Relaxed structures: NbN

Biaxial strain was applied to NbN in the (001) plane. Positive strain is tensile. The atoms and the rest of the lattice relaxed, so that the only stress is the imposed one.

NbN (I41md), -0.75% biaxial strain in the (001) plane, relaxed in PBE (VASP):
{"group": "I4_1md", "cell": {"a": 2.889, "c": 10.365}, "sites": [["N", "4a", 0, 0, 0.9178], ["Nb", "4a", 0, 0, 0.4996]]}

NbN (I41md), -0.75% biaxial strain in the (001) plane, relaxed in r2SCAN (VASP):
{"group": "I4_1md", "cell": {"a": 2.883, "c": 10.342}, "sites": [["N", "4a", 0, 0, 0.9178], ["Nb", "4a", 0, 0, 0.4996]]}

NbN (I41md), -1.5% biaxial strain in the (001) plane, relaxed in PBE (VASP):
{"group": "I4_1md", "cell": {"a": 2.867, "c": 10.402}, "sites": [["N", "4a", 0, 0, 0.9176], ["Nb", "4a", 0, 0, 0.4998]]}

NbN (I41md), -1.5% biaxial strain in the (001) plane, relaxed in r2SCAN (VASP):
{"group": "I4_1md", "cell": {"a": 2.861, "c": 10.378}, "sites": [["N", "4a", 0, 0, 0.9177], ["Nb", "4a", 0, 0, 0.4997]]}

NbN (I41md), -2.25% biaxial strain in the (001) plane, relaxed in PBE (VASP):
{"group": "I4_1md", "cell": {"a": 2.845, "c": 10.441}, "sites": [["N", "4a", 0, 0, 0.9174], ["Nb", "4a", 0, 0, 0.4999]]}

NbN (I41md), -2.25% biaxial strain in the (001) plane, relaxed in r2SCAN (VASP):
{"group": "I4_1md", "cell": {"a": 2.839, "c": 10.416}, "sites": [["N", "4a", 0, 0, 0.9175], ["Nb", "4a", 0, 0, 0.4999]]}

NbN (I41md), -2.25% biaxial strain in the (001) plane, other dimensions held, relaxed in PBE (VASP):
{"group": "I4_1md", "cell": {"a": 2.845, "c": 10.329}, "sites": [["N", "4a", 0, 0, 0.9175], ["Nb", "4a", 0, 0, 0.4999]]}

NbN (I41md), -2.25% biaxial strain in the (001) plane, other dimensions held, relaxed in r2SCAN (VASP):
{"group": "I4_1md", "cell": {"a": 2.839, "c": 10.306}, "sites": [["N", "4a", 0, 0, 0.9175], ["Nb", "4a", 0, 0, 0.4999]]}
